Relaxed structures: ZrTiSi

In ZrTiSi, every Ti atom was replaced by V, Nb or Ta. Each began in the structure of ZrTiSi, and the atoms and the lattice relaxed within its symmetry.

ZrTiSi (P-62m), relaxed in PBEsol (our DFT code):
{"group": "P-62m", "cell": {"a": 6.979, "c": 3.662}, "sites": [["Si", "1a", 0, 0, 0], ["Si", "2d", "1/3", "2/3", 0.5], ["Ti", "3g", 0, 0.2488, 0.5], ["Zr", "3f", 0, 0.5936, 0]]}

ZrTiSi (P-62m), relaxed in LDA (GPAW):
{"group": "P-62m", "cell": {"a": 6.917, "c": 3.637}, "sites": [["Si", "1a", 0, 0, 0], ["Si", "2d", "1/3", "2/3", 0.5], ["Ti", "3g", 0, 0.2496, 0.5], ["Zr", "3f", 0, 0.5932, 0]]}

ZrTiSi (P-62m), relaxed in HSE06 (our DFT code):
{"group": "P-62m", "cell": {"a": 6.996, "c": 3.697}, "sites": [["Si", "1a", 0, 0, 0], ["Si", "2d", "1/3", "2/3", 0.5], ["Ti", "3g", 0, 0.2455, 0.5], ["Zr", "3f", 0, 0.5934, 0]]}

ZrTiSi (P-62m), relaxed in rev-vdW-DF2 (CP2K):
{"group": "P-62m", "cell": {"a": 7.022, "c": 3.693}, "sites": [["Si", "1a", 0, 0, 0], ["Si", "2d", "1/3", "2/3", 0.5], ["Ti", "3g", 0, 0.2491, 0.5], ["Zr", "3f", 0, 0.5937, 0]]}

ZrVSi (P-62m), spin-polarized, relaxed in r2SCAN (our DFT code):
{"group": "P-62m", "cell": {"a": 6.981, "c": 3.546}, "sites": [["Si", "1a", 0, 0, 0], ["Si", "2d", "1/3", "2/3", 0.5], ["V", "3g", 0, 0.2553, 0.5], ["Zr", "3f", 0, 0.599, 0]]}

ZrVSi (P-62m), spin-polarized, relaxed in PBEsol (our DFT code):
{"group": "P-62m", "cell": {"a": 6.751, "c": 3.643}, "sites": [["Si", "1a", 0, 0, 0], ["Si", "2d", "1/3", "2/3", 0.5], ["V", "3g", 0, 0.2437, 0.5], ["Zr", "3f", 0, 0.591, 0]]}

ZrVSi (P-62m), spin-polarized, relaxed in HSE06 (our DFT code) (doubtful):
{"group": "P-62m", "cell": {"a": 7.013, "c": 3.538}, "sites": [["Si", "1a", 0, 0, 0], ["Si", "2d", "1/3", "2/3", 0.5], ["V", "3g", 0, 0.2573, 0.5], ["Zr", "3f", 0, 0.6013, 0]]}

ZrNbSi (P-62m), relaxed in PBEsol (our DFT code):
{"group": "P-62m", "cell": {"a": 7.052, "c": 3.684}, "sites": [["Nb", "3g", 0, 0.2544, 0.5], ["Si", "1a", 0, 0, 0], ["Si", "2d", "1/3", "2/3", 0.5], ["Zr", "3f", 0, 0.5958, 0]]}

ZrNbSi (P-62m), relaxed in HSE06 (our DFT code):
{"group": "P-62m", "cell": {"a": 7.055, "c": 3.737}, "sites": [["Nb", "3g", 0, 0.2514, 0.5], ["Si", "1a", 0, 0, 0], ["Si", "2d", "1/3", "2/3", 0.5], ["Zr", "3f", 0, 0.5954, 0]]}

ZrTaSi (P-62m), relaxed in PBEsol (our DFT code):
{"group": "P-62m", "cell": {"a": 7.005, "c": 3.714}, "sites": [["Si", "1a", 0, 0, 0], ["Si", "2d", "1/3", "2/3", 0.5], ["Ta", "3g", 0, 0.2514, 0.5], ["Zr", "3f", 0, 0.5936, 0]]}

ZrTaSi (P-62m), relaxed in LDA (GPAW):
{"group": "P-62m", "cell": {"a": 6.967, "c": 3.672}, "sites": [["Si", "1a", 0, 0, 0], ["Si", "2d", "1/3", "2/3", 0.5], ["Ta", "3g", 0, 0.2525, 0.5], ["Zr", "3f", 0, 0.594, 0]]}

ZrTaSi (P-62m), relaxed in HSE06 (our DFT code):
{"group": "P-62m", "cell": {"a": 7.022, "c": 3.756}, "sites": [["Si", "1a", 0, 0, 0], ["Si", "2d", "1/3", "2/3", 0.5], ["Ta", "3g", 0, 0.249, 0.5], ["Zr", "3f", 0, 0.5931, 0]]}

ZrTaSi (P-62m), relaxed in rev-vdW-DF2 (CP2K):
{"group": "P-62m", "cell": {"a": 7.048, "c": 3.743}, "sites": [["Si", "1a", 0, 0, 0], ["Si", "2d", "1/3", "2/3", 0.5], ["Ta", "3g", 0, 0.2512, 0.5], ["Zr", "3f", 0, 0.5937, 0]]}

ZrVSi (P-62m), held on the lattice of ZrTiSi, spin-polarized, relaxed in r2SCAN (our DFT code):
{"group": "P-62m", "cell": {"a": 7.026, "c": 3.704}, "sites": [["Si", "1a", 0, 0, 0], ["Si", "2d", "1/3", "2/3", 0.5], ["V", "3g", 0, 0.2531, 0.5], ["Zr", "3f", 0, 0.5971, 0]]}

ZrVSi (P-62m), held on the lattice of ZrTiSi, spin-polarized, relaxed in PBEsol (our DFT code):
{"group": "P-62m", "cell": {"a": 6.979, "c": 3.663}, "sites": [["Si", "1a", 0, 0, 0], ["Si", "2d", "1/3", "2/3", 0.5], ["V", "3g", 0, 0.2457, 0.5], ["Zr", "3f", 0, 0.5949, 0]]}

ZrVSi (P-62m), held on the lattice of ZrTiSi, spin-polarized, relaxed in HSE06 (our DFT code):
{"group": "P-62m", "cell": {"a": 6.996, "c": 3.697}, "sites": [["Si", "1a", 0, 0, 0], ["Si", "2d", "1/3", "2/3", 0.5], ["V", "3g", 0, 0.2543, 0.5], ["Zr", "3f", 0, 0.5988, 0]]}
